Relaxed structures: LiScPtGe

In LiScPtGe, one Ge atom in 8 was replaced by Si or Ga. All runs used one cell of 32 atoms, in which the atoms and the lattice relaxed.

LiScPtGe (F-43m), relaxed in r2SCAN (our DFT code):
{"group": "F-43m", "cell": {"a": 6.258}, "sites": [["Ge", "4c", 0.25, 0.25, 0.25], ["Li", "4a", 0, 0, 0], ["Pt", "4b", 0, 0, 0.5], ["Sc", "4d", 0.25, 0.25, 0.75]]}

LiScPtGe (F-43m), relaxed in PBEsol (our DFT code):
{"group": "F-43m", "cell": {"a": 6.22}, "sites": [["Ge", "4c", 0.25, 0.25, 0.25], ["Li", "4a", 0, 0, 0], ["Pt", "4b", 0, 0, 0.5], ["Sc", "4d", 0.25, 0.25, 0.75]]}

LiScPtGe (F-43m), relaxed in r2SCAN+D3(BJ) (our DFT code):
{"group": "F-43m", "cell": {"a": 6.217}, "sites": [["Ge", "4c", 0.25, 0.25, 0.25], ["Li", "4a", 0, 0, 0], ["Pt", "4b", 0, 0, 0.5], ["Sc", "4d", 0.25, 0.25, 0.75]]}

LiScPtGe (F-43m), relaxed in MS0 (VASP):
{"group": "F-43m", "cell": {"a": 6.236}, "sites": [["Ge", "4c", 0.25, 0.25, 0.25], ["Li", "4a", 0, 0, 0], ["Pt", "4b", 0, 0, 0.5], ["Sc", "4d", 0.25, 0.25, 0.75]]}

LiScPtGe (F-43m), relaxed in HSE06 (our DFT code):
{"group": "F-43m", "cell": {"a": 6.247}, "sites": [["Ge", "4c", 0.25, 0.25, 0.25], ["Li", "4a", 0, 0, 0], ["Pt", "4b", 0, 0, 0.5], ["Sc", "4d", 0.25, 0.25, 0.75]]}

Si substituting for Ge in LiScPtGe (F-43m), 1 in 8, relaxed in r2SCAN (our DFT code):
{"group": "F-43m", "cell": {"a": 12.495}, "sites": [["Ge", "4b", 0, 0, 0.5], ["Ge", "24g", 0.0003, 0.25, 0.75], ["Li", "16e", 0.1242, 0.1242, 0.1242], ["Li", "16e", 0.1245, 0.1245, 0.6245], ["Pt", "16e", 0.1224, 0.1224, 0.8776], ["Pt", "16e", 0.125, 0.125, 0.375], ["Sc", "4c", 0.25, 0.25, 0.25], ["Sc", "4d", 0.25, 0.25, 0.75], ["Sc", "24f", 0, 0, 0.2498], ["Si", "4a", 0, 0, 0]]}

Si substituting for Ge in LiScPtGe (F-43m), 1 in 8, relaxed in PBEsol (our DFT code):
{"group": "F-43m", "cell": {"a": 12.42}, "sites": [["Ge", "4b", 0, 0, 0.5], ["Ge", "24g", 0.0003, 0.25, 0.75], ["Li", "16e", 0.1243, 0.1243, 0.1243], ["Li", "16e", 0.1246, 0.1246, 0.6246], ["Pt", "16e", 0.1226, 0.1226, 0.8774], ["Pt", "16e", 0.125, 0.125, 0.375], ["Sc", "4c", 0.25, 0.25, 0.25], ["Sc", "4d", 0.25, 0.25, 0.75], ["Sc", "24f", 0, 0, 0.2499], ["Si", "4a", 0, 0, 0]]}

Si substituting for Ge in LiScPtGe (F-43m), 1 in 8, relaxed in r2SCAN+D3(BJ) (our DFT code):
{"group": "F-43m", "cell": {"a": 12.414}, "sites": [["Ge", "4b", 0, 0, 0.5], ["Ge", "24g", 0.0003, 0.25, 0.75], ["Li", "16e", 0.1243, 0.1243, 0.1243], ["Li", "16e", 0.1245, 0.1245, 0.6245], ["Pt", "16e", 0.1225, 0.1225, 0.8775], ["Pt", "16e", 0.1251, 0.1251, 0.3749], ["Sc", "4c", 0.25, 0.25, 0.25], ["Sc", "4d", 0.25, 0.25, 0.75], ["Sc", "24f", 0, 0, 0.2499], ["Si", "4a", 0, 0, 0]]}

Si substituting for Ge in LiScPtGe (F-43m), 1 in 8, relaxed in MS0 (VASP):
{"group": "F-43m", "cell": {"a": 12.457}, "sites": [["Ge", "4b", 0, 0, 0.5], ["Ge", "24g", 0.0005, 0.25, 0.75], ["Li", "16e", 0.1235, 0.1235, 0.6235], ["Li", "16e", 0.1238, 0.1238, 0.1238], ["Pt", "16e", 0.1229, 0.1229, 0.8771], ["Pt", "16e", 0.1249, 0.1249, 0.3751], ["Sc", "4c", 0.25, 0.25, 0.25], ["Sc", "4d", 0.25, 0.25, 0.75], ["Sc", "24f", 0, 0, 0.2498], ["Si", "4a", 0, 0, 0]]}

Si substituting for Ge in LiScPtGe (F-43m), 1 in 8, relaxed in HSE06 (our DFT code):
{"group": "F-43m", "cell": {"a": 12.473}, "sites": [["Ge", "4b", 0, 0, 0.5], ["Ge", "24g", 0.0002, 0.25, 0.75], ["Li", "16e", 0.1242, 0.1242, 0.1242], ["Li", "16e", 0.1245, 0.1245, 0.6245], ["Pt", "16e", 0.1227, 0.1227, 0.8773], ["Pt", "16e", 0.125, 0.125, 0.375], ["Sc", "4c", 0.25, 0.25, 0.25], ["Sc", "4d", 0.25, 0.25, 0.75], ["Sc", "24f", 0, 0, 0.2498], ["Si", "4a", 0, 0, 0]]}

Ga substituting for Ge in LiScPtGe (F-43m), 1 in 8, relaxed in r2SCAN (our DFT code):
{"group": "F-43m", "cell": {"a": 12.527}, "sites": [["Ga", "4a", 0, 0, 0], ["Ge", "4b", 0, 0, 0.5], ["Ge", "24g", 0.0007, 0.25, 0.75], ["Li", "16e", 0.1244, 0.1244, 0.1244], ["Li", "16e", 0.1251, 0.1251, 0.6251], ["Pt", "16e", 0.125, 0.125, 0.875], ["Pt", "16e", 0.1253, 0.1253, 0.3747], ["Sc", "4c", 0.25, 0.25, 0.25], ["Sc", "4d", 0.25, 0.25, 0.75], ["Sc", "24f", 0, 0, 0.2494]]}

Ga substituting for Ge in LiScPtGe (F-43m), 1 in 8, relaxed in PBEsol (our DFT code):
{"group": "F-43m", "cell": {"a": 12.452}, "sites": [["Ga", "4a", 0, 0, 0], ["Ge", "4b", 0, 0, 0.5], ["Ge", "24g", 0.0006, 0.25, 0.75], ["Li", "16e", 0.1244, 0.1244, 0.1244], ["Li", "16e", 0.1251, 0.1251, 0.6251], ["Pt", "16e", 0.1252, 0.1252, 0.8748], ["Pt", "16e", 0.1253, 0.1253, 0.3747], ["Sc", "4c", 0.25, 0.25, 0.25], ["Sc", "4d", 0.25, 0.25, 0.75], ["Sc", "24f", 0, 0, 0.2494]]}

Ga substituting for Ge in LiScPtGe (F-43m), 1 in 8, relaxed in r2SCAN+D3(BJ) (our DFT code):
{"group": "F-43m", "cell": {"a": 12.446}, "sites": [["Ga", "4a", 0, 0, 0], ["Ge", "4b", 0, 0, 0.5], ["Ge", "24g", 0.0007, 0.25, 0.75], ["Li", "16e", 0.1244, 0.1244, 0.1244], ["Li", "16e", 0.1251, 0.1251, 0.6251], ["Pt", "16e", 0.1251, 0.1251, 0.8749], ["Pt", "16e", 0.1253, 0.1253, 0.3747], ["Sc", "4c", 0.25, 0.25, 0.25], ["Sc", "4d", 0.25, 0.25, 0.75], ["Sc", "24f", 0, 0, 0.2494]]}

Ga substituting for Ge in LiScPtGe (F-43m), 1 in 8, relaxed in MS0 (VASP):
{"group": "F-43m", "cell": {"a": 12.487}, "sites": [["Ga", "4a", 0, 0, 0], ["Ge", "4b", 0, 0, 0.5], ["Ge", "24g", 0.0011, 0.25, 0.75], ["Li", "16e", 0.1236, 0.1236, 0.1236], ["Li", "16e", 0.1261, 0.1261, 0.6261], ["Pt", "16e", 0.1252, 0.1252, 0.3748], ["Pt", "16e", 0.1255, 0.1255, 0.8745], ["Sc", "4c", 0.25, 0.25, 0.25], ["Sc", "4d", 0.25, 0.25, 0.75], ["Sc", "24f", 0, 0, 0.2496]]}

Ga substituting for Ge in LiScPtGe (F-43m), 1 in 8, relaxed in HSE06 (our DFT code):
{"group": "F-43m", "cell": {"a": 12.512}, "sites": [["Ga", "4a", 0, 0, 0], ["Ge", "4b", 0, 0, 0.5], ["Ge", "24g", 0.0006, 0.25, 0.75], ["Li", "16e", 0.1245, 0.1245, 0.1245], ["Li", "16e", 0.1251, 0.1251, 0.6251], ["Pt", "16e", 0.1253, 0.1253, 0.8747], ["Pt", "16e", 0.1253, 0.1253, 0.3747], ["Sc", "4c", 0.25, 0.25, 0.25], ["Sc", "4d", 0.25, 0.25, 0.75], ["Sc", "24f", 0, 0, 0.2494]]}
